Relaxed structures: CaMnF6

A uniaxial stress strained CaMnF6 along [0001]. Positive strain is tensile. Indices refer to the conventional cell of the ordered crystal (R-3). The atoms and the rest of the lattice relaxed, so that the only stress is the imposed one.

CaMnF6 (R-3), -1.5% uniaxial strain along [0001], spin-polarized, relaxed in HSE06:
{"group": "R-3", "cell": {"a": 5.599, "c": 13.848}, "sites": [["Ca", "3a", 0, 0, 0], ["F", "18f", 0.0425, 0.5961, 0.2414], ["Mn", "3b", 0, 0, 0.5]]}

CaMnF6 (R-3), -1.5% uniaxial strain along [0001], spin-polarized, relaxed in PBEsol:
{"group": "R-3", "cell": {"a": 5.472, "c": 13.816}, "sites": [["Ca", "3a", 0, 0, 0], ["F", "18f", 0.0423, 0.4247, 0.2418], ["Mn", "3b", 0, 0, 0.5]]}

CaMnF6 (R-3), -1.5% uniaxial strain along [0001], spin-polarized, relaxed in r2SCAN:
{"group": "R-3", "cell": {"a": 5.251, "c": 13.997}, "sites": [["Ca", "3a", 0, 0, 0], ["F", "18f", 0.0127, 0.7257, 0.5745], ["Mn", "3b", 0, 0, 0.5]]}

CaMnF6 (R-3), -1.5% uniaxial strain along [0001], spin-polarized, relaxed in HISS:
{"group": "R-3", "cell": {"a": 5.616, "c": 13.8}, "sites": [["Ca", "3a", 0, 0, 0], ["F", "18f", 0.0424, 0.4536, 0.2413], ["Mn", "3b", 0, 0, 0.5]]}

CaMnF6 (R-3), -3% uniaxial strain along [0001], spin-polarized, relaxed in HSE06:
{"group": "R-3", "cell": {"a": 5.641, "c": 13.637}, "sites": [["Ca", "3a", 0, 0, 0], ["F", "18f", 0.0439, 0.5951, 0.2422], ["Mn", "3b", 0, 0, 0.5]]}

CaMnF6 (R-3), -3% uniaxial strain along [0001], spin-polarized, relaxed in PBEsol:
{"group": "R-3", "cell": {"a": 5.502, "c": 13.606}, "sites": [["Ca", "3a", 0, 0, 0], ["F", "18f", 0.0439, 0.6193, 0.2427], ["Mn", "3b", 0, 0, 0.5]]}

CaMnF6 (R-3), -3% uniaxial strain along [0001], spin-polarized, relaxed in r2SCAN:
{"group": "R-3", "cell": {"a": 5.299, "c": 13.784}, "sites": [["Ca", "3a", 0, 0, 0], ["F", "18f", 0.0146, 0.2857, 0.5753], ["Mn", "3b", 0, 0, 0.5]]}

CaMnF6 (R-3), -3% uniaxial strain along [0001], spin-polarized, relaxed in HISS:
{"group": "R-3", "cell": {"a": 5.67, "c": 13.59}, "sites": [["Ca", "3a", 0, 0, 0], ["F", "18f", 0.0436, 0.584, 0.2422], ["Mn", "3b", 0, 0, 0.5]]}

CaMnF6 (R-3), -4.5% uniaxial strain along [0001], spin-polarized, relaxed in HSE06 (doubtful: two programs disagree under PBEsol):
{"group": "R-3", "cell": {"a": 5.679, "c": 13.426}, "sites": [["Ca", "3a", 0, 0, 0], ["F", "18f", 0.0452, 0.5949, 0.2431], ["Mn", "3b", 0, 0, 0.5]]}

CaMnF6 (R-3), -4.5% uniaxial strain along [0001], spin-polarized, relaxed in PBEsol (doubtful: two programs disagree under PBEsol):
{"group": "R-3", "cell": {"a": 5.549, "c": 13.395}, "sites": [["Ca", "3a", 0, 0, 0], ["F", "18f", 0.0452, 0.6176, 0.2436], ["Mn", "3b", 0, 0, 0.5]]}

CaMnF6 (R-3), -4.5% uniaxial strain along [0001], spin-polarized, relaxed in r2SCAN (doubtful: two programs disagree under PBEsol):
{"group": "R-3", "cell": {"a": 5.357, "c": 13.571}, "sites": [["Ca", "3a", 0, 0, 0], ["F", "18f", 0.0179, 0.2847, 0.5761], ["Mn", "3b", 0, 0, 0.5]]}

CaMnF6 (R-3), -4.5% uniaxial strain along [0001], spin-polarized, relaxed in HISS:
{"group": "R-3", "cell": {"a": 5.707, "c": 13.379}, "sites": [["Ca", "3a", 0, 0, 0], ["F", "18f", 0.045, 0.5843, 0.2431], ["Mn", "3b", 0, 0, 0.5]]}

CaMnF6 (R-3), -4.5% uniaxial strain along [0001], other dimensions held, spin-polarized, relaxed in HSE06:
{"group": "R-3", "cell": {"a": 5.544, "c": 13.426}, "sites": [["Ca", "3a", 0, 0, 0], ["F", "18f", 0.0466, 0.7604, 0.5764], ["Mn", "3b", 0, 0, 0.5]]}

CaMnF6 (R-3), -4.5% uniaxial strain along [0001], other dimensions held, spin-polarized, relaxed in PBEsol:
{"group": "R-3", "cell": {"a": 5.391, "c": 13.395}, "sites": [["Ca", "3a", 0, 0, 0], ["F", "18f", 0.0231, 0.7376, 0.5768], ["Mn", "3b", 0, 0, 0.5]]}

CaMnF6 (R-3), -4.5% uniaxial strain along [0001], other dimensions held, spin-polarized, relaxed in r2SCAN:
{"group": "R-3", "cell": {"a": 5.193, "c": 13.571}, "sites": [["Ca", "3a", 0, 0, 0], ["F", "18f", 0.0052, 0.2872, 0.4239], ["Mn", "3b", 0, 0, 0.5]]}

CaMnF6 (R-3), -4.5% uniaxial strain along [0001], other dimensions held, spin-polarized, relaxed in HISS:
{"group": "R-3", "cell": {"a": 5.592, "c": 13.379}, "sites": [["Ca", "3a", 0, 0, 0], ["F", "18f", 0.0466, 0.6085, 0.243], ["Mn", "3b", 0, 0, 0.5]]}
